Relaxed structures: LaPd2Zn

Films of LaPd2Zn with (10-10) faces were cut to different thicknesses. Each has the bulk's composition, and bare surfaces. Indices refer to the conventional cell of the ordered crystal (P63/mmc). The in-plane lattice was held at the bulk's, and all atoms relaxed.

The (10-10) surface of LaPd2Zn (P63/mmc), 3.8 Å film, relaxed in PBEsol (VASP):
8
Lattice="4.4013 0 0 0 9.3908 0 0 0 15.5414" pbc="T T F"
La 0 2.348 6.519
Pd 0 5.669 6.818
Pd 0 8.417 6.818
Zn 2.201 0 7.771
Zn 2.201 4.695 7.771
Pd 0 0.974 8.724
Pd 0 3.722 8.724
La 0 7.043 9.023

The (10-10) surface of LaPd2Zn (P63/mmc), 7.6 Å film, relaxed in PBEsol (VASP):
16
Lattice="4.4013 0 0 0 9.3908 0 0 0 19.3534" pbc="T T F"
Pd 0 5.208 6.598
Pd 0 8.878 6.598
La 0 2.348 6.657
Zn 2.201 0.071 7.767
Zn 2.201 4.625 7.767
La 0 7.043 8.83
Pd 0 0.765 9.086
Pd 0 3.931 9.086
Pd 2.201 5.46 10.268
Pd 2.201 8.626 10.268
La 2.201 2.348 10.523
Zn 0 4.766 11.586
Zn 0 9.32 11.586
La 2.201 7.043 12.696
Pd 2.201 0.513 12.756
Pd 2.201 4.183 12.756

The (10-10) surface of LaPd2Zn (P63/mmc), 11.4 Å film, relaxed in PBEsol (VASP):
24
Lattice="4.4013 0 0 0 9.3908 0 0 0 23.1655" pbc="T T F"
La 0 2.348 6.703
Pd 0 5.567 6.684
Pd 0 8.519 6.684
Zn 2.201 4.739 7.7
Zn 2.201 9.347 7.7
Pd 0 0.728 8.995
Pd 0 3.968 8.995
La 0 7.043 9.044
Pd 2.201 5.317 10.292
Pd 2.201 8.769 10.292
La 2.201 2.348 10.351
Zn 0 0 11.583
Zn 0 4.695 11.583
La 2.201 7.043 12.815
Pd 2.201 0.621 12.873
Pd 2.201 4.074 12.873
La 0 2.348 14.122
Pd 0 5.423 14.171
Pd 0 8.663 14.171
Zn 2.201 0.044 15.466
Zn 2.201 4.652 15.466
Pd 0 0.872 16.481
Pd 0 3.824 16.481
La 0 7.043 16.462
